Relaxed structures: TiPtSi

In TiPtSi, one Pt atom in 8 was replaced by Al or Mn. All runs used one cell of 24 atoms, in which the atoms and the lattice relaxed.

TiPtSi (Pnma), relaxed in rMS-RPBEl (VASP):
{"group": "Pnma", "cell": {"a": 6.341, "b": 3.804, "c": 7.345}, "sites": [["Pt", "4c", 0.1467, 0.25, 0.5645], ["Si", "4c", 0.2423, 0.75, 0.3762], ["Ti", "4c", 0.0277, 0.25, 0.1753]]}

Al substituting for Pt in TiPtSi (Pnma), 1 in 8, relaxed in r2SCAN (VASP):
24
Lattice="-6.3252 3.8033 0.0071 6.3252 3.8033 -0.0071 0.0084 -3.8033 -7.3761" pbc="T T T"
Al -2.237 0.951 -6.934
Pt 4.119 0.951 -6.884
Si 1.653 0.951 -6.477
Si -4.741 0.951 -6.42
Ti -0.191 -0.916 -6.079
Ti -0.191 2.817 -6.079
Ti -3.319 2.782 -4.971
Ti 3.006 2.923 -4.978
Si -1.478 0.951 -4.612
Si 4.794 0.951 -4.604
Pt 1.004 0.951 -4.16
Pt 0.914 4.754 -4.147
Pt -0.926 -0.941 -3.21
Pt -0.926 2.843 -3.21
Si -4.783 2.84 -2.758
Si 1.542 2.865 -2.765
Ti -2.997 0.951 -2.405
Ti 3.373 0.951 -2.437
Ti 0.224 0.951 -1.302
Ti 0.068 4.754 -1.258
Si 4.686 2.892 -0.954
Si -1.639 2.813 -0.947
Pt 2.236 2.82 -0.464
Pt -4.09 2.885 -0.457

Al substituting for Pt in TiPtSi (Pnma), 1 in 8, relaxed in PBEsol (GPAW):
24
Lattice="-6.2789 3.7926 0.0099 6.2789 3.7926 -0.0099 0.0115 -3.7926 -7.3626" pbc="T T T"
Al -2.212 0.948 -6.926
Pt 4.09 0.948 -6.882
Si 1.63 0.948 -6.461
Si -4.721 0.948 -6.406
Ti -0.19 -0.916 -6.061
Ti -0.19 2.813 -6.061
Ti -3.305 2.781 -4.965
Ti 2.974 2.908 -4.975
Si -1.481 0.948 -4.602
Si 4.745 0.948 -4.601
Pt 0.993 0.948 -4.146
Pt 0.912 4.741 -4.129
Pt -0.916 -0.942 -3.218
Pt -0.916 2.839 -3.218
Si 1.545 2.854 -2.755
Si -4.734 2.835 -2.745
Ti -2.963 0.948 -2.389
Ti 3.351 0.948 -2.43
Ti 0.226 0.948 -1.31
Ti 0.083 4.741 -1.267
Si 4.667 2.884 -0.96
Si -1.612 2.805 -0.95
Pt 2.22 2.815 -0.453
Pt -4.059 2.874 -0.443

Al substituting for Pt in TiPtSi (Pnma), 1 in 8, relaxed in rMS-RPBEl (VASP):
24
Lattice="-6.32 3.8081 0.0092 6.32 3.8081 -0.0092 0.0107 -3.8081 -7.3764" pbc="T T T"
Al -2.226 0.952 -6.936
Pt 4.107 0.952 -6.892
Si 1.648 0.952 -6.477
Si -4.731 0.952 -6.416
Ti -0.185 -0.931 -6.075
Ti -0.185 2.835 -6.075
Ti -3.322 2.792 -4.97
Ti 2.998 2.92 -4.979
Si -1.475 0.952 -4.606
Si 4.787 0.952 -4.607
Pt 0.992 0.952 -4.155
Pt 0.905 4.76 -4.138
Pt -0.915 -0.945 -3.218
Pt -0.915 2.85 -3.218
Si -4.779 2.845 -2.755
Si 1.541 2.867 -2.764
Ti -2.994 0.952 -2.398
Ti 3.366 0.952 -2.44
Ti 0.224 0.952 -1.305
Ti 0.08 4.76 -1.271
Si -1.635 2.813 -0.952
Si 4.685 2.899 -0.961
Pt 2.239 2.828 -0.459
Pt -4.081 2.884 -0.45

Mn substituting for Pt in TiPtSi (Pnma), 1 in 8, spin-polarized, relaxed in r2SCAN (VASP):
24
Lattice="-6.3296 3.7887 0.0061 6.3296 3.7887 -0.0061 0.0071 -3.7887 -7.3594" pbc="T T T"
Mn -2.232 0.947 -6.922
Pt 4.123 0.947 -6.872
Si 1.655 0.947 -6.455
Si -4.691 0.947 -6.423
Ti -0.189 -0.912 -6.072
Ti -0.189 2.806 -6.072
Ti -3.324 2.784 -4.963
Ti 3.006 2.899 -4.969
Si -1.509 0.947 -4.64
Si 4.805 0.947 -4.593
Pt 0.978 0.947 -4.148
Pt 0.929 4.736 -4.149
Pt -0.938 -0.935 -3.2
Pt -0.938 2.83 -3.2
Si 1.532 2.848 -2.756
Si -4.798 2.835 -2.75
Ti -2.989 0.947 -2.396
Ti 3.367 0.947 -2.412
Ti 0.196 0.947 -1.288
Ti 0.112 4.736 -1.27
Si -1.648 2.844 -0.917
Si 4.681 2.839 -0.923
Pt 2.239 2.818 -0.465
Pt -4.091 2.865 -0.459

Mn substituting for Pt in TiPtSi (Pnma), 1 in 8, spin-polarized, relaxed in PBEsol (GPAW) (doubtful):
24
Lattice="-6.2682 3.7807 -0.0125 6.2682 3.7807 0.0125 -0.0145 -3.7807 -7.3079" pbc="T T T"
Mn -2.212 0.945 -6.868
Pt 4.072 0.945 -6.836
Si -4.629 0.945 -6.406
Si 1.63 0.945 -6.391
Ti -0.22 -0.896 -6.029
Ti -0.22 2.786 -6.029
Ti -3.294 2.766 -4.971
Ti 2.975 2.905 -4.958
Si -1.519 0.945 -4.646
Si 4.734 0.945 -4.546
Pt 0.949 0.945 -4.106
Pt 0.912 4.726 -4.125
Pt -0.947 -0.932 -3.179
Pt -0.947 2.822 -3.179
Si -4.75 2.829 -2.755
Si 1.518 2.842 -2.743
Ti -2.953 0.945 -2.386
Ti 3.319 0.945 -2.334
Ti 0.17 0.945 -1.282
Ti 0.133 4.726 -1.266
Si 4.624 2.79 -0.865
Si -1.645 2.881 -0.877
Pt 2.196 2.818 -0.453
Pt -4.072 2.853 -0.466

Mn substituting for Pt in TiPtSi (Pnma), 1 in 8, spin-polarized, relaxed in rMS-RPBEl (VASP):
24
Lattice="-6.3184 3.7927 0.0056 6.3184 3.7927 -0.0056 0.0065 -3.7927 -7.3495" pbc="T T T"
Mn -2.233 0.948 -6.919
Pt 4.107 0.948 -6.871
Si -4.672 0.948 -6.414
Si 1.65 0.948 -6.444
Ti -0.188 -0.918 -6.057
Ti -0.188 2.815 -6.057
Ti -3.322 2.793 -4.963
Ti 2.997 2.896 -4.968
Si -1.512 0.948 -4.646
Si 4.793 0.948 -4.586
Pt 0.96 0.948 -4.135
Pt 0.92 4.741 -4.137
Pt -0.931 -0.936 -3.201
Pt -0.931 2.833 -3.201
Si 1.53 2.85 -2.753
Si -4.789 2.839 -2.747
Ti -2.976 0.948 -2.388
Ti 3.357 0.948 -2.397
Ti 0.196 0.948 -1.29
Ti 0.12 4.741 -1.278
Si 4.673 2.835 -0.916
Si -1.645 2.854 -0.91
Pt 2.24 2.823 -0.46
Pt -4.079 2.866 -0.454
